Relaxed structures: CoSeS

In CoSeS, the spins of the Co atoms were started parallel, alternating in sign from one plane of Co to the next, or absent. Indices refer to the conventional cell of the ordered crystal (Pmn21). The atoms, the lattice and the sizes of the moments relaxed in each state.

CoSeS (Pmn21), spins ferromagnetic, relaxed in PBEsol (GPAW):
{"group": "Pmn2_1", "cell": {"a": 3.494, "b": 4.655, "c": 5.552}, "sites": [["Co", "2a", 0, 0.2307, 0.9997], ["S", "2a", 0, 0.0332, 0.6331], ["Se", "2a", 0, 0.4626, 0.3755]]}

CoSeS (Pmn21), spins alternating (110) planes, relaxed in PBEsol (GPAW):
{"group": "Pmn2_1", "cell": {"a": 3.494, "b": 4.655, "c": 5.55}, "sites": [["Co", "2a", 0, 0.2307, 0.0003], ["S", "2a", 0, 0.033, 0.3667], ["Se", "2a", 0, 0.463, 0.6247]]}

CoSeS (Pmn21), no spin, relaxed in PBEsol (GPAW):
{"group": "Pmn2_1", "cell": {"a": 3.494, "b": 4.655, "c": 5.554}, "sites": [["Co", "2a", 0, 0.2308, 0.9997], ["S", "2a", 0, 0.0332, 0.6333], ["Se", "2a", 0, 0.4629, 0.3754]]}
